Relaxed structures: Y2Si2O7

A uniaxial stress strained Y2Si2O7 along [001]. Positive strain is tensile. Indices refer to the conventional cell of the ordered crystal (C2/m). The atoms and the rest of the lattice relaxed, so that the only stress is the imposed one.

Y2Si2O7 (C2/m), +1% uniaxial strain along [001], relaxed in r2SCAN (VASP):
{"group": "C2/m", "cell": {"a": 6.867, "b": 8.955, "c": 4.783, "beta": 101.83}, "sites": [["O", "2d", 0, 0.5, 0.5], ["O", "4i", 0.12, 0, 0.2864], ["O", "8j", 0.236, 0.3507, 0.2232], ["Si", "4i", 0.2184, 0.5, 0.4135], ["Y", "4g", 0, 0.1935, 0]]}

Y2Si2O7 (C2/m), +1% uniaxial strain along [001], relaxed in PBEsol (VASP):
{"group": "C2/m", "cell": {"a": 6.838, "b": 8.928, "c": 4.787, "beta": 101.83}, "sites": [["O", "2d", 0, 0.5, 0.5], ["O", "4i", 0.117, 0, 0.2851], ["O", "8j", 0.2368, 0.3494, 0.2215], ["Si", "4i", 0.2201, 0.5, 0.4128], ["Y", "4g", 0, 0.1935, 0]]}

Y2Si2O7 (C2/m), +2% uniaxial strain along [001], relaxed in r2SCAN (VASP):
{"group": "C2/m", "cell": {"a": 6.852, "b": 8.917, "c": 4.83, "beta": 101.86}, "sites": [["O", "2d", 0, 0.5, 0.5], ["O", "4i", 0.12, 0, 0.2872], ["O", "8j", 0.2364, 0.3505, 0.224], ["Si", "4i", 0.2189, 0.5, 0.4142], ["Y", "4g", 0, 0.1935, 0]]}

Y2Si2O7 (C2/m), +2% uniaxial strain along [001], relaxed in PBEsol (VASP):
{"group": "C2/m", "cell": {"a": 6.822, "b": 8.89, "c": 4.835, "beta": 101.86}, "sites": [["O", "2d", 0, 0.5, 0.5], ["O", "4i", 0.117, 0, 0.2859], ["O", "8j", 0.2371, 0.3492, 0.2223], ["Si", "4i", 0.2207, 0.5, 0.4135], ["Y", "4g", 0, 0.1936, 0]]}

Y2Si2O7 (C2/m), +3% uniaxial strain along [001], relaxed in r2SCAN (VASP):
{"group": "C2/m", "cell": {"a": 6.836, "b": 8.88, "c": 4.877, "beta": 101.91}, "sites": [["O", "2d", 0, 0.5, 0.5], ["O", "4i", 0.12, 0, 0.288], ["O", "8j", 0.2367, 0.3503, 0.2248], ["Si", "4i", 0.2194, 0.5, 0.4148], ["Y", "4g", 0, 0.1935, 0]]}

Y2Si2O7 (C2/m), +3% uniaxial strain along [001], relaxed in PBEsol (VASP):
{"group": "C2/m", "cell": {"a": 6.806, "b": 8.854, "c": 4.882, "beta": 101.91}, "sites": [["O", "2d", 0, 0.5, 0.5], ["O", "4i", 0.117, 0, 0.2868], ["O", "8j", 0.2374, 0.349, 0.223], ["Si", "4i", 0.2212, 0.5, 0.414], ["Y", "4g", 0, 0.1935, 0]]}

Y2Si2O7 (C2/m), +3% uniaxial strain along [001], other dimensions held, relaxed in r2SCAN (VASP):
{"group": "C2/m", "cell": {"a": 6.892, "b": 8.987, "c": 4.877, "beta": 102.15}, "sites": [["O", "2d", 0, 0.5, 0.5], ["O", "4i", 0.1209, 0, 0.2896], ["O", "8j", 0.2346, 0.3515, 0.2225], ["Si", "4i", 0.2174, 0.5, 0.4126], ["Y", "4g", 0, 0.1922, 0]]}

Y2Si2O7 (C2/m), +3% uniaxial strain along [001], other dimensions held, relaxed in PBEsol (VASP):
{"group": "C2/m", "cell": {"a": 6.862, "b": 8.966, "c": 4.882, "beta": 102.13}, "sites": [["O", "2d", 0, 0.5, 0.5], ["O", "4i", 0.118, 0, 0.2884], ["O", "8j", 0.2353, 0.3503, 0.2204], ["Si", "4i", 0.2191, 0.5, 0.4118], ["Y", "4g", 0, 0.1921, 0]]}
